Crystal record: LaCuHgAu (C2/m)

LaCuHgAu was modelled from LaAu3 (P63/mmc) by replacing 33.3% of the Au by Cu in an ordered pattern, then making a 2 + 2 superlattice of Au and Hg (001) planes ({0001} on the underlying hexagonal axes).

Method
We optimised the atoms and lattice with plane-wave r2SCAN in our DFT code, keeping the symmetry. For comparison we relaxed it with the hybrid HSE06 (our DFT code), PBEsol (our DFT code) and the machine-learned potential PET-MAD-S 1.6.

Computing times, on virtual CPUs of a shared AMD EPYC server
Method | k-points | One run
r2SCAN (our DFT code) | 6×6×4 | 2.2 min on 2 CPUs
r2SCAN (VASP) | 6×6×4 | not given
PBEsol (our DFT code) | 6×6×4 | 73 s on 2 CPUs
r2SCAN+SOC (our DFT code) | 6×6×4 | 1.7 min on 12 CPUs
HSE06 (our DFT code) | 6×6×4 | 1.8 min on 16 CPUs
HISS (our DFT code) | 6×6×4 | 99 s on 16 CPUs
PET-MAD-S 1.6 | n/a | under 1 s on 1 CPU
One run is the wall time to compute the 16-atom cell from scratch, at fixed geometry with those k-points, plus any analysis of its bands, orbitals and charges, which differs between methods.

HSE06 tends to make a metal's bands too wide and its moments too large, so a GGA is often nearer to measurement. The density of states is a broadened average over interpolated bands, and can be 20% or more from the value at the Fermi level itself.

Structure
data_LaCuHgAu
_symmetry_space_group_name_H-M 'C2/m'
_symmetry_Int_Tables_number 12
_cell_length_a 11.656
_cell_length_b 6.784
_cell_length_c 9.15
_cell_angle_alpha 90
_cell_angle_beta 90.66
_cell_angle_gamma 90
loop_
_atom_site_label
_atom_site_fract_x
_atom_site_fract_y
_atom_site_fract_z
La1 0.3314 0 0.3544
La2 0.6731 0 0.1073
Hg1 0.0835 0.225 0.3761
Au1 0.4224 0.2911 0.1251
Cu1 0.1351 0 0.6297
Cu2 0.1233 0 0.1237

Stability
At 0 K, PET-MAD-S 1.6 finds no imaginary vibration in a supercell of 64 atoms.

Properties
Method | Formation energy (eV/atom) | Volume per atom (Å³) | Bulk modulus (GPa) | Density of states within 0.4 eV of E_F (states/eV per atom)
r2SCAN | −0.441 | 22.61 | n/a | 0.54
HSE06 | −0.446 | 22.88 | n/a | 0.49
PBEsol | −0.401 | 21.70 | n/a | 0.56
PET-MAD-S 1.6 | −0.410 | 22.40 | 72 | n/a

It has no band gap in r2SCAN. It has none in HSE06 or HISS either.